Relaxed structures: RbGdS2

Films of RbGdS2 with (11-20) faces were cut to different thicknesses. Each has the bulk's composition, and bare surfaces. The in-plane lattice was held at the bulk's, and all atoms relaxed.

The (11-20) surface of RbGdS2 (R-3m), 4.1 Å film, spin-polarized, relaxed in PBEsol (VASP):
8
Lattice="7.9102 0.0001 0 -2.0886 6.7231 0 0 0 15.0322" pbc="T T F"
Rb -1.044 3.362 6.265
S 1.868 1.452 6.451
S 3.953 5.272 6.451
Gd 3.955 0 7.181
Gd 2.911 3.362 7.851
S 4.998 1.91 8.582
S 0.824 4.813 8.582
Rb 0 0 8.768

The (11-20) surface of RbGdS2 (R-3m), 6.1 Å film, spin-polarized, relaxed in PBEsol (VASP):
12
Lattice="7.9102 0.0001 0 -2.0886 6.7231 0 0 0 17.0643" pbc="T T F"
Rb -1.044 3.362 6.226
S 1.99 1.683 6.507
S 3.831 5.04 6.507
Gd 3.955 0 6.759
Rb 0 0 8.532
S 5.108 1.627 8.532
Gd 2.911 3.362 8.532
S 0.713 5.096 8.532
Gd 3.955 0 10.305
S 1.99 1.683 10.558
S 3.831 5.04 10.558
Rb -1.044 3.362 10.839

The (11-20) surface of RbGdS2 (R-3m), 8.1 Å film, spin-polarized, relaxed in PBEsol (VASP):
16
Lattice="7.9102 0.0001 0 -2.0886 6.7231 0 0 0 19.0965" pbc="T T F"
Rb -1.044 3.362 6.261
S 1.969 1.663 6.468
S 3.852 5.06 6.468
Gd 3.955 0 6.899
Gd 2.911 3.362 8.306
Rb 0 0 8.41
S 5.054 1.619 8.596
S 0.768 5.104 8.596
S 1.812 1.743 10.501
S 4.01 4.98 10.501
Rb -1.044 3.362 10.687
Gd 3.955 0 10.79
Gd 2.911 3.362 12.198
S 4.897 1.699 12.629
S 0.925 5.025 12.629
Rb 0 0 12.836
